Computed properties of ZrWV2 (Fm-3m)

This crystal was derived from ZrWMo2 (Fm-3m) by replacing Mo by V.

How was it computed?
We optimised the atoms and lattice with plane-wave r2SCAN in our DFT code, keeping the symmetry. For comparison we relaxed it with PBEsol (our DFT code).

Computing times, on virtual CPUs of a shared AMD EPYC server
Method | k-points | One run
r2SCAN (our DFT code) | 11×11×11 | 26 s on 1 CPU
PBEsol (our DFT code) | 11×11×11 | 18 s on 1 CPU
rSCAN (Quantum ESPRESSO) | 11×11×11 | not given
MS0 (VASP) | 11×11×11 | not given
HSE06 (our DFT code) | 9×9×9 | 44 s on 4 CPUs
RPA@r2SCAN (VASP) | n/a | not given
PBEsol+DMFT (w2dynamics) | 16×16×16 | not given
One run is the wall time to compute the 4-atom cell from scratch, at fixed geometry with those k-points, plus any analysis of its bands, orbitals and charges, which differs between methods. The RPA's time for a cell covers about twenty starts of its program, on the primitive cell and several k-meshes, which count as one run. DMFT's k-points and times are for primitive cells, which can have fewer atoms, and one run covers its bands and all the iterations of its loop.

The plasma energy is the unscreened one, from the bands' slopes on the Fermi surface, which was sampled on a fine grid of its own, and not on the k-mesh. It is not the plasmon's energy, which is shifted by transitions between bands. Among metals that have been measured, Drude fits to optical data mostly come within 10% of such values for simple and noble metals. They are up to about 40% lower for transition metals and their compounds, and lower still for strongly correlated ones. Spin-orbit coupling can matter with W: in tests on metals with 5d elements, it lowered the plasma energy by 5% typically and 17% at most. The resistivity is only the part that phonons cause in a perfect, ordered crystal, by the Boltzmann equation with harmonic phonons and no thermal expansion. In tests, half of 74 compounds measured 1.1 to 2 times r2SCAN's value, or 1.2 to 2.1 times PBEsol's, in part from their defects. A quarter measured more, carbides often several times as much, and a few about a third less than was computed. Spin-orbit coupling is left out, and can matter with W: in tests with Ta, W, Re, Ir and Pt, leaving it out put the resistivity 4 to 36% low. With a mean free path under about 3 nm a real metal's resistivity begins to saturate. That is left out, and may be why PBEsol puts titanium's and vanadium's about 25% high. Vanadium's is 60% high in r2SCAN, which makes its coupling too strong.

Where are the atoms?
data_ZrWV2
_symmetry_space_group_name_H-M 'Fm-3m'
_symmetry_Int_Tables_number 225
_cell_length_a 6.338
_cell_length_b 6.338
_cell_length_c 6.338
_cell_angle_alpha 90
_cell_angle_beta 90
_cell_angle_gamma 90
loop_
_atom_site_label
_atom_site_fract_x
_atom_site_fract_y
_atom_site_fract_z
Zr1 0 0 0
V1 0.25 0.25 0.25
W1 0 0 0.5

What does the calculation predict?
Formation energy (eV/atom): r2SCAN gives 0.137, PBEsol gives 0.115
Volume per atom (Å³): r2SCAN gives 15.92, PBEsol gives 15.51
Resistivity from phonons at 300 K (mean over directions), in μΩ cm: PBEsol gives 32.7
Drude plasma energy (mean over directions), in eV: r2SCAN gives 6.79, PBEsol gives 7.12

It has no band gap in r2SCAN, and the states at the Fermi level are mainly V d. It has none in HSE06 either. Dynamical mean-field theory (PBEsol+DMFT in w2dynamics; U = 4.9 eV and J = 0.64 eV on V d) describes the paramagnet at 600 K. Such results depend on U and J. The paramagnet is a Fermi liquid. It has a mass enhancement of 1.4 and no large unscreened d moment.

What is known of its stability?
At 0 K, r2SCAN finds no imaginary vibration in a supercell of 256 atoms, though the machine-learned potential MACE-MPA-0 finds almost no stiffness against one strain. In r2SCAN it is unstable against its elements. The RPA's numerical error is about 5 meV per atom in a crystal with a clear gap and 15 in one without, or at times three times that, so it doesn't resolve smaller differences. In RPA@r2SCAN (VASP), at the r2SCAN geometry, this crystal's formation energy from the elements is 0.122 eV/atom.